Relaxed structures: Ti3Hf2C2N3

The amount of Si in Ti3Hf2C2N3 was varied, by putting it in place of one C atom (next to 3 Hf and 3 Ti) in cells of 30 and 20 atoms. In each cell the atoms and the lattice relaxed.

Ti3Hf2C2N3 (Cm), relaxed in PBEsol (VASP):
{"group": "Cm", "cell": {"a": 10.24, "b": 3.091, "c": 7.582, "beta": 119.1}, "sites": [["C", "2a", 0.2039, 0, 0.3086], ["C", "2a", 0.3988, 0, 0.1079], ["Hf", "2a", 0.0042, 0, 0.0068], ["Hf", "2a", 0.1987, 0, 0.7956], ["N", "2a", 0.0982, 0.5, 0.8933], ["N", "2a", 0.3007, 0.5, 0.6923], ["N", "2a", 0.4969, 0.5, 0.4974], ["Ti", "2a", 0.0995, 0.5, 0.3971], ["Ti", "2a", 0.3069, 0.5, 0.2135], ["Ti", "2a", 0.3921, 0, 0.5875]]}

Ti3Hf2C2N3 (Cm), relaxed in SCAN (VASP):
{"group": "Cm", "cell": {"a": 10.283, "b": 3.103, "c": 7.614, "beta": 119.06}, "sites": [["C", "2a", 0.101, 0.5, 0.8938], ["C", "2a", 0.2966, 0.5, 0.6922], ["Hf", "2a", 0.3007, 0.5, 0.203], ["Hf", "2a", 0.4952, 0.5, 0.9919], ["N", "2a", 0.0024, 0, 0.5008], ["N", "2a", 0.1996, 0, 0.3063], ["N", "2a", 0.4019, 0, 0.1077], ["Ti", "2a", 0.1088, 0.5, 0.4138], ["Ti", "2a", 0.1928, 0, 0.7865], ["Ti", "2a", 0.401, 0, 0.604]]}

Si substituting for C (next to 3 Hf and 3 Ti) in Ti3Hf2C2N3 (Cm), 16.7% Si, relaxed in PBEsol (VASP):
30
Lattice="5.1664 -4.6918 0.0065 5.1664 4.6918 0.0065 -3.7492 0 6.7274" pbc="T T T"
Hf 0.049 0 0.05
C 3.732 -3.144 0.729
C 3.732 3.144 0.729
Si 3.614 0 0.786
Ti 2.292 -1.735 1.545
Ti 7.568 0 1.45
Ti 2.292 1.735 1.545
C 6.093 -1.527 2.089
C 0.95 0 2.091
C 6.093 1.527 2.089
Ti 4.725 -3.12 2.662
Ti 4.725 3.12 2.662
Ti 4.789 0 2.82
N 8.42 0 3.303
N 3.258 -1.601 3.383
N 3.258 1.601 3.383
Ti 1.831 -3.116 3.975
Ti 1.844 0 3.951
Ti 1.831 3.116 3.975
N 0.514 -1.572 4.64
N 0.514 1.572 4.64
N 5.693 0 4.712
Hf -0.956 0 5.167
Hf 4.24 -1.566 5.361
Hf 4.24 1.566 5.361
N 2.839 -3.133 5.963
N 2.847 0 5.995
N 2.839 3.133 5.963
Hf 1.507 -1.63 6.725
Hf 1.507 1.63 6.725

Si substituting for C (next to 3 Hf and 3 Ti) in Ti3Hf2C2N3 (Cm), 25% Si, relaxed in PBEsol (VASP):
20
Lattice="-5.1913 1.5797 -0.0023 -0.0072 6.295 -0.0074 -1.4137 -1.5642 -6.7873" pbc="T T T"
C -2.857 3.166 -6.055
Si -2.957 0.002 -6.023
Ti -4.305 1.728 -5.243
Ti -4.298 4.6 -5.2
C -5.707 3.163 -4.681
C -5.657 6.293 -4.691
Ti -1.87 3.174 -4.119
Ti -1.777 -0.037 -3.977
N -3.368 1.611 -3.446
N -3.334 4.705 -3.381
Ti -4.773 3.171 -2.767
Ti -4.79 6.283 -2.802
N -0.886 -0.012 -2.076
N -0.912 3.171 -2.106
Hf -2.381 1.595 -1.587
Hf -2.351 4.719 -1.394
N -3.769 3.167 -0.791
N -3.754 6.289 -0.822
Hf -5.099 4.794 -0.017
Hf -5.06 7.815 -0.012

Si substituting for C (next to 3 Hf and 3 Ti) in Ti3Hf2C2N3 (Cm), 25% Si, relaxed in SCAN (VASP):
20
Lattice="-5.2148 1.5841 -0.0041 -0.0058 6.3174 -0.0047 -1.4238 -1.573 -6.8244" pbc="T T T"
Hf -6.547 3.237 -6.829
Hf -6.504 6.267 -6.823
Si -2.96 -0.006 -6.073
C -2.865 3.173 -6.097
Ti -4.308 1.718 -5.264
Ti -4.303 4.614 -5.224
C -5.726 3.171 -4.715
C -5.685 6.312 -4.718
Ti -1.868 3.179 -4.144
Ti -1.789 -0.029 -4.013
N -3.383 1.613 -3.446
N -3.348 4.717 -3.388
Ti -4.808 3.181 -2.786
Ti -4.821 6.307 -2.819
N -0.907 -0.013 -2.083
N -0.933 3.185 -2.11
Hf -2.395 1.603 -1.591
Hf -2.369 4.736 -1.397
N -3.788 3.181 -0.808
N -3.778 6.307 -0.835
